Relaxed structures: Sn2Si3C2Ge3

Films of Sn2Si3C2Ge3 with (010) faces were cut to different thicknesses. Each has the bulk's composition, and bare surfaces. Indices refer to the conventional cell of the ordered crystal (Cm). The in-plane lattice was held at the bulk's, and all atoms relaxed.

The (010) surface of Sn2Si3C2Ge3 (Cm), 3.8 Å film, relaxed in PBE:
20
Lattice="18.8942 0.0016 0 -0.0272 5.435 0 0 0 14.8774" pbc="T T F"
Ge 3.492 1.827 5.261
Ge 8.111 1.389 5.76
Ge 18.543 1.462 6.187
Sn 5.815 2.557 6.495
Si 1.708 2.605 6.757
Sn 3.716 5.204 6.854
Si 9.731 2.361 7.322
Si 7.32 5.148 7.279
C 11.339 1.529 7.429
C 1.878 4.246 7.449
C 5.657 4.462 7.394
C 15.117 1.745 7.483
Si 16.781 2.431 7.599
Si 0.27 5.077 7.555
Sn 13.177 2.487 8.024
Si 11.141 5.324 8.12
Sn 15.249 5.276 8.382
Ge 9.083 4.178 8.69
Ge 17.544 4.108 9.117
Ge 12.926 4.546 9.616

The (010) surface of Sn2Si3C2Ge3 (Cm), 7.5 Å film, relaxed in PBE:
40
Lattice="18.8942 0.0016 0 -0.0272 5.435 0 0 0 18.6305" pbc="T T F"
Ge 3.591 1.442 5.738
Sn 13.182 2.631 5.86
Ge 8.398 1.43 6.221
Ge 18.85 0.967 6.306
C 14.969 1.785 6.727
Si 16.715 2.104 6.873
Sn 5.906 2.223 7.043
Si 1.756 2.326 7.185
C 11.702 2.245 7.56
Si 9.856 2.703 7.748
Ge 9.299 5.034 7.736
Sn 3.717 5.059 7.762
Sn 14.873 0.221 8.235
C 1.805 3.876 8.221
Ge 16.999 4.072 8.168
C 5.67 4.027 8.34
Si 0.308 5.068 8.401
Si 6.986 5.39 8.482
Si 11.426 0.635 8.581
Ge 12.581 3.836 8.652
Ge 3.149 1.139 9.963
Si 1.964 3.371 10.046
Si 16.453 2.674 10.149
Si 9.774 2.337 10.227
C 15.137 1.312 10.295
C 11.274 1.147 10.406
Sn 5.415 2.925 10.4
Ge 7.569 1.343 10.468
Si 0.43 0.009 10.881
Sn 13.18 2.339 10.864
Ge 18.764 2.34 10.915
C 2.25 4.983 11.061
Si 11.196 5.037 11.449
Sn 15.353 4.938 11.586
Si 7.257 4.81 11.76
C 5.513 4.485 11.907
Ge 9.394 3.673 12.319
Ge 17.852 4.181 12.423
Sn 3.732 5.359 12.761
Ge 13.035 4.154 12.887
